Relaxed structures: GdCuO2

Hydrostatic pressure was applied to GdCuO2. The atoms and the lattice relaxed at each pressure.

GdCuO2 (P63/mmc), at 1.5 GPa, spin-polarized, relaxed in PBEsol:
{"group": "P6_3/mmc", "cell": {"a": 3.571, "c": 11.227}, "sites": [["Cu", "2c", "1/3", "2/3", 0.25], ["Gd", "2a", 0, 0, 0], ["O", "4f", "1/3", "2/3", 0.0906]]}

GdCuO2 (P63/mmc), at 1.5 GPa, spin-polarized, relaxed in r2SCAN:
{"group": "P6_3/mmc", "cell": {"a": 3.594, "c": 11.307}, "sites": [["Cu", "2c", "1/3", "2/3", 0.25], ["Gd", "2a", 0, 0, 0], ["O", "4f", "1/3", "2/3", 0.091]]}

GdCuO2 (P63/mmc), at 1.5 GPa, spin-polarized, relaxed in HSE06:
{"group": "P6_3/mmc", "cell": {"a": 3.595, "c": 11.372}, "sites": [["Cu", "2c", "1/3", "2/3", 0.25], ["Gd", "2a", 0, 0, 0], ["O", "4f", "1/3", "2/3", 0.0909]]}

GdCuO2 (P63/mmc), at 3 GPa, spin-polarized, relaxed in PBEsol:
{"group": "P6_3/mmc", "cell": {"a": 3.554, "c": 11.208}, "sites": [["Cu", "2c", "1/3", "2/3", 0.25], ["Gd", "2a", 0, 0, 0], ["O", "4f", "1/3", "2/3", 0.0908]]}

GdCuO2 (P63/mmc), at 3 GPa, spin-polarized, relaxed in r2SCAN:
{"group": "P6_3/mmc", "cell": {"a": 3.576, "c": 11.287}, "sites": [["Cu", "2c", "1/3", "2/3", 0.25], ["Gd", "2a", 0, 0, 0], ["O", "4f", "1/3", "2/3", 0.0911]]}

GdCuO2 (P63/mmc), at 3 GPa, spin-polarized, relaxed in HSE06:
{"group": "P6_3/mmc", "cell": {"a": 3.577, "c": 11.348}, "sites": [["Cu", "2c", "1/3", "2/3", 0.25], ["Gd", "2a", 0, 0, 0], ["O", "4f", "1/3", "2/3", 0.091]]}

GdCuO2 (P63/mmc), at 4.5 GPa, spin-polarized, relaxed in PBEsol:
{"group": "P6_3/mmc", "cell": {"a": 3.537, "c": 11.19}, "sites": [["Cu", "2c", "1/3", "2/3", 0.25], ["Gd", "2a", 0, 0, 0], ["O", "4f", "1/3", "2/3", 0.0909]]}

GdCuO2 (P63/mmc), at 4.5 GPa, spin-polarized, relaxed in r2SCAN:
{"group": "P6_3/mmc", "cell": {"a": 3.559, "c": 11.268}, "sites": [["Cu", "2c", "1/3", "2/3", 0.25], ["Gd", "2a", 0, 0, 0], ["O", "4f", "1/3", "2/3", 0.0913]]}

GdCuO2 (P63/mmc), at 4.5 GPa, spin-polarized, relaxed in HSE06:
{"group": "P6_3/mmc", "cell": {"a": 3.561, "c": 11.325}, "sites": [["Cu", "2c", "1/3", "2/3", 0.25], ["Gd", "2a", 0, 0, 0], ["O", "4f", "1/3", "2/3", 0.0911]]}
